Relaxed structures: Cd4SSeTe2

In Cd4SSeTe2, every Cd atom was replaced by Mg, Zn, Hg or Pb. Each began in the structure of Cd4SSeTe2, and the atoms and the lattice relaxed within its symmetry.

Hg4SSeTe2 (R3m), held on the lattice of Cd4SSeTe2, relaxed in PBEsol (VASP):
{"group": "R3m", "cell": {"a": 4.403, "c": 43.186}, "sites": [["Hg", "3a", 0, 0, 0.2478], ["Hg", "3a", 0, 0, 0.5072], ["Hg", "3a", 0, 0, 0.7502], ["Hg", "3a", 0, 0, 0.9943], ["S", "3a", 0, 0, 0.1888], ["Se", "3a", 0, 0, 0.9336], ["Te", "3a", 0, 0, 0.442], ["Te", "3a", 0, 0, 0.6861]]}
